Crystal record: Zr2CoAl8 (P4/mmm)

The starting structure is a calculated one from the Alexandria database (agm005894662).

How was it computed?
The geometry is from r2SCAN (our DFT code, 500 eV cutoff) under symmetry constraints. Values from PBEsol (our DFT code) follow a separate relaxation.

Computing times, on virtual CPUs of a shared AMD EPYC server
Method | k-points | One run
r2SCAN (our DFT code) | 8×8×3 | 28 s on 1 CPU
PBEsol (our DFT code) | 8×8×3 | 20 s on 1 CPU
OFR2 (VASP) | 8×8×3 | not given
SCAN (VASP) | 8×8×3 | not given
HSE06 (our DFT code) | 8×8×3 | 72 s on 4 CPUs
HISS+SOC (our DFT code) | 8×8×3 | 3.1 min on 12 CPUs
PBEsol+DMFT (w2dynamics) | 8×8×4 | not given
One run is the wall time to compute the 11-atom cell from scratch, at fixed geometry with those k-points, plus any analysis of its bands, orbitals and charges, which differs between methods. DMFT's k-points and times are for primitive cells, which can have fewer atoms, and one run covers its bands and all the iterations of its loop.

The properties listed below are for a state with no moment on Co. The resistivity is only the part that phonons cause in a perfect, ordered crystal, by the Boltzmann equation with harmonic phonons and no thermal expansion. In tests, half of 74 compounds measured 1.1 to 2 times r2SCAN's value, or 1.2 to 2.1 times PBEsol's, in part from their defects. A quarter measured more, carbides often several times as much, and a few about a third less than was computed. The mean over directions is the inverse of the mean conductivity, and is near a polycrystal's value.

Where are the atoms?
data_Zr2CoAl8
_symmetry_space_group_name_H-M 'P4/mmm'
_symmetry_Int_Tables_number 123
_cell_length_a 4.092
_cell_length_b 4.092
_cell_length_c 10.744
_cell_angle_alpha 90
_cell_angle_beta 90
_cell_angle_gamma 90
loop_
_atom_site_label
_atom_site_fract_x
_atom_site_fract_y
_atom_site_fract_z
Al1 0 0.5 0.5
Al2 0.5 0.5 0.3081
Al3 0 0.5 0.1196
Co1 0 0 0
Zr1 0 0 0.3109

What does the calculation predict?
Formation energy (eV/atom): r2SCAN gives −0.508, PBEsol gives −0.500
Volume per atom (Å³): r2SCAN gives 16.35, PBEsol gives 16.20
Resistivity from phonons at 300 K (mean over directions), in μΩ cm: r2SCAN gives 14.5, PBEsol gives 14.3
Bulk modulus (GPa): PBEsol gives 115

It has no band gap in r2SCAN, and the states at the Fermi level are mainly Al p and Zr d. It has none in HSE06 or HISS+SOC either. The force field EAM disagrees on the bulk modulus, giving 60 GPa. Dynamical mean-field theory (PBEsol+DMFT in w2dynamics; U = 7.3 eV and J = 0.88 eV on Co d) describes the paramagnet at 600 K. Such results depend on U and J. The paramagnet is a Fermi liquid. It has a mass enhancement of 1.0 and no large unscreened d moment.

What is known of its stability?
At 0 K, r2SCAN finds no imaginary vibration in a supercell of 198 atoms.